GaIn3PSb2As (Pm)

GaIn3PSb2As was built from GaAl3PAs3 (Pm; itself made from AlAs by substitution) by replacing 66.7% of the As by Sb in an ordered pattern, then replacing Al by In.

r2SCAN: meta-GGA DFT (our DFT code), gave the structure
HSE06: hybrid DFT (our DFT code), at the r2SCAN geometry
PBEsol: plane-wave DFT (our DFT code), relaxed for itself
PET-OMat-S: machine-learned potential, relaxed for itself

Computing times, on virtual CPUs of a shared Intel Xeon (Granite Rapids) server
Method | k-points | One run
r2SCAN (our DFT code) | 4×6×3 | 1.9 min on 2 CPUs
r2SCAN (VASP) | 4×6×3 | not given
PBEsol (our DFT code) | 4×6×3 | 3.2 min on 1 CPU
r2SCAN+D3(BJ)-ATM (our DFT code) | 4×6×3 | 73 s on 1 CPU
HSE06 (our DFT code) | 2×3×2 | 2.4 min on 2 CPUs
PET-OMat-S | n/a | under 1 s on 1 CPU
One run is the wall time to compute the 8-atom cell from scratch, at fixed geometry with those k-points, plus any analysis of its bands, orbitals and charges, which differs between methods.

The formation energy's elemental references include orthorhombic P.

The crystal is monoclinic, Pm (No. 6), with a = 7.136 Å, b = 4.357 Å, c = 7.554 Å, β = 90.2°. Its sites are In 1b (0.014, 1/2, 0.320), 1a (0.491, 0, 0.142), 1b (0.514, 1/2, 0.691); P 1a (0.643, 0, 0.836); Ga 1a (0.979, 0, 0.846); Sb 1b (0.621, 1/2, 0.334), 1b (0.116, 1/2, 0.686); As 1a (0.119, 0, 0.145). Ga has 1 As at 2.47, 1 P at 2.40 and 2 Sb at 2.68 Å.

Band gap (eV): r2SCAN gives 0.13, HSE06 gives 0.46, PBEsol gives 0.00
Formation energy (eV/atom): r2SCAN gives −0.283, PBEsol gives −0.127, PET-OMat-S gives −0.165
Volume per atom (Å³): r2SCAN gives 29.36, PBEsol gives 28.97, PET-OMat-S gives 30.47
Bulk modulus (GPa): PET-OMat-S gives 46

The r2SCAN gap is so narrow that the bands may be crossed or inverted.

At 0 K, PET-OMat-S finds no imaginary vibration in a supercell of 16 atoms.